Crystal record: MnFe3 (R-3m)

The starting structure is that of Fe (Fm-3m), with 1/4 of the Fe replaced by Mn in one ordered arrangement.

We optimised the atoms and lattice with plane-wave PBEsol in VASP, keeping the symmetry. For comparison we relaxed it with the machine-learned potential PET-OMat-S.

Computing times, on virtual CPUs of a shared server
Method | k-points | One run
PBEsol (VASP) | 18×18×18 | 3.5 min on 2 CPUs
PET-OMat-S | n/a | under 1 s on 1 CPU
One run is the wall time to compute the 4-atom cell from scratch, at fixed geometry with those k-points, plus any analysis of its bands, orbitals and charges, which differs between methods.

The density of states is a broadened average over interpolated bands, and can be 20% or more from the value at the Fermi level itself. The properties listed below are for a state without spin. A further run found that under PBEsol a magnetic state lies lower, so the missing moment comes from the set-up and isn't that functional's prediction. The formation energy's elemental references include antiferromagnetic fcc Mn. The Fermi velocity is from interpolated bands, which at times puts it 10 to 20% too low.

data_MnFe3
_symmetry_space_group_name_H-M 'R-3m'
_symmetry_Int_Tables_number 166
_cell_length_a 2.416
_cell_length_b 2.416
_cell_length_c 23.68
_cell_angle_alpha 90
_cell_angle_beta 90
_cell_angle_gamma 120
loop_
_atom_site_label
_atom_site_fract_x
_atom_site_fract_y
_atom_site_fract_z
Mn1 0 0 0.5
Fe1 0 0 0
Fe2 0 0 0.2502

Property | PBEsol | PET-OMat-S
Formation energy (eV/atom) | 0.045 | 0.077
Volume per atom (Å³) | 9.97 | 10.67
Bulk modulus (GPa) | n/a | 27
Density of states at E_F (states/eV per atom) | 1.63 | n/a
Mean Fermi velocity (10⁵ m/s) | 3.1 | n/a

It has no band gap in PBEsol, and the states at the Fermi level are mainly Fe d and Mn d. The force field MEAM disagrees on the bulk modulus, giving 163 GPa.

At 0 K, PET-OMat-S finds no imaginary vibration in a supercell of 64 atoms. In PBEsol it is unstable against its elements, as long as it has no moment.